Computed properties of IrRh2S8 (P-1)

This crystal was modelled from Ir3S8 (R-3) by replacing 66.7% of the Ir by Rh in an ordered pattern.

How was it computed?
r2SCAN: meta-GGA DFT (VASP), gave the structure
PBEsol: plane-wave DFT (VASP), relaxed for itself
PET-MAD-S 1.6: machine-learned potential, relaxed for itself

Computing times, on virtual CPUs of a shared Intel Xeon server
Method | k-points | One run
r2SCAN (VASP) | 6×6×6 | not given
PBEsol (VASP) | 6×6×6 | not given
PET-MAD-S 1.6 | n/a | under 1 s on 1 CPU
PBEsol+DMFT (w2dynamics) | 6×6×6 | 13 min on 8 CPUs
One run is the wall time to compute the 11-atom cell from scratch, at fixed geometry with those k-points, plus any analysis of its bands, orbitals and charges, which differs between methods. DMFT's k-points and times are for primitive cells, which can have fewer atoms, and one run covers its bands and all the iterations of its loop.

The formation energy's elemental references include the S8 molecule. The density of states is a broadened average over interpolated bands, and can be 20% or more from the value at the Fermi level itself.

Where are the atoms?
The crystal is triclinic (P-1). Its primitive cell in extended XYZ format, in Å:
11
Lattice="4.0314 2.3461 3.2556 -4.0229 2.3269 3.2588 -0.0124 -4.6678 3.2537" pbc="T T T"
S -0.009 0.002 1.097
S 0.005 0.003 8.671
S -0.855 1.853 3.606
S 0.851 -1.848 6.162
S -1.178 -1.675 3.615
S 1.174 1.68 6.153
S 2.025 -0.185 3.606
S -2.029 0.19 6.162
Rh -0.006 -2.334 1.627
Rh 2.016 1.173 1.628
Ir -2.011 1.163 1.629

What does the calculation predict?
Formation energy (eV/atom): r2SCAN gives −0.485, PBEsol gives −0.487, PET-MAD-S 1.6 gives −0.516
Volume per atom (Å³): r2SCAN gives 16.70, PBEsol gives 16.11, PET-MAD-S 1.6 gives 16.63
Bulk modulus (GPa): PET-MAD-S 1.6 gives 100
Density of states within 0.4 eV of E_F (states/eV per atom): r2SCAN gives 0.36, PBEsol gives 0.39

It has no band gap in r2SCAN, and the states at the Fermi level are mainly Rh d and S p. Dynamical mean-field theory (PBEsol+DMFT in w2dynamics; U = 4.5 eV and J = 0.67 eV on Rh d; a static U of 3 eV on S p) describes the paramagnet at 600 K. Such results depend on U and J, and some true Mott insulators stay metals. The paramagnet is a Fermi liquid. It has a mass enhancement of 1.2 and no large unscreened d moment.

What is known of its stability?
At 0 K, PET-MAD-S 1.6 finds no imaginary vibration at the zone centre. Its r2SCAN energy of mixing from Ir3S8 and Rh3S8 in the R-3 structure is +4 meV/atom.